Computed properties of LiTiNO (P-6m2)

LiTiNO was derived from LiZrNO (P-6m2) by replacing Zr by Ti.

How was it computed?
VASP relaxed the cell in r2SCAN, with PBE PAW potentials (Li_sv, N, O, Ti_sv), a 520 eV cutoff, Gaussian smearing of 0.02 eV. That geometry also served for the hybrid HSE06 (Quantum ESPRESSO). A copy was also relaxed with PBEsol (Quantum ESPRESSO).

Computing times, on virtual CPUs of a shared Intel Xeon server
Method | k-points | One run
r2SCAN (VASP) | 10×10×7 | not given
PBEsol (Quantum ESPRESSO) | 10×10×7 | 40 s on 1 CPU
MS2 (GPAW) | 10×10×7 | not given
TASK (VASP) | 10×10×7 | not given
HSE06 (Quantum ESPRESSO) | 5×5×4 | 3.6 min on 6 CPUs
DD-RSH-CAM (VASP) | 5×5×4 | not given
RPA@r2SCAN (VASP) | n/a | not given
One run is the wall time to compute the 4-atom cell from scratch, at fixed geometry with those k-points, plus any analysis of its bands, orbitals and charges, which differs between methods. One run of DD-RSH-CAM (VASP) leaves out the run for its permittivity. The RPA's time for a cell covers about twenty starts of its program, on the primitive cell and several k-meshes, which count as one run.

The HSE06 k-mesh misses a band edge, which was reached by a step of 0.51 eV along the r2SCAN bands.

Where are the atoms?
{"space_group": "P-6m2 (No. 187)", "abc_angstrom": [3.399, 3.399, 4.005], "angles": [90, 90, 120], "sites": [["Li", "1e", 0.6667, 0.3333, 0], ["N", "1f", 0.6667, 0.3333, 0.5], ["O", "1a", 0, 0, 0], ["Ti", "1b", 0, 0, 0.5]]}

What does the calculation predict?
Property | r2SCAN | HSE06 | PBEsol
Band gap (eV) | 0.91 | 1.73 | 0.63
Formation energy (eV/atom) | −2.186 | n/a | −2.020
Volume per atom (Å³) | 10.02 | n/a | 9.91
Bulk modulus (GPa) | n/a | n/a | 185
Harmonic-mean hole mass (m_e) | 1.14 | n/a | 1.13
Shear modulus (GPa) | n/a | n/a | 73

In r2SCAN the gap is nearly direct; the valence edge is mainly O p and N p; the conduction edge is mainly Ti d. The machine-learned potential MACE-MPA-0 disagrees on the shear modulus, giving 49 GPa.

What is known of its stability?
At 0 K, r2SCAN finds it unstable, with imaginary vibration at the zone centre (down to 133i cm⁻¹). The RPA's numerical error is about 5 meV per atom in a crystal with a clear gap and 15 in one without, or at times three times that, so it doesn't resolve smaller differences. In RPA@r2SCAN (VASP), at the r2SCAN geometry, this crystal's formation energy from the elements is −1.988 eV/atom.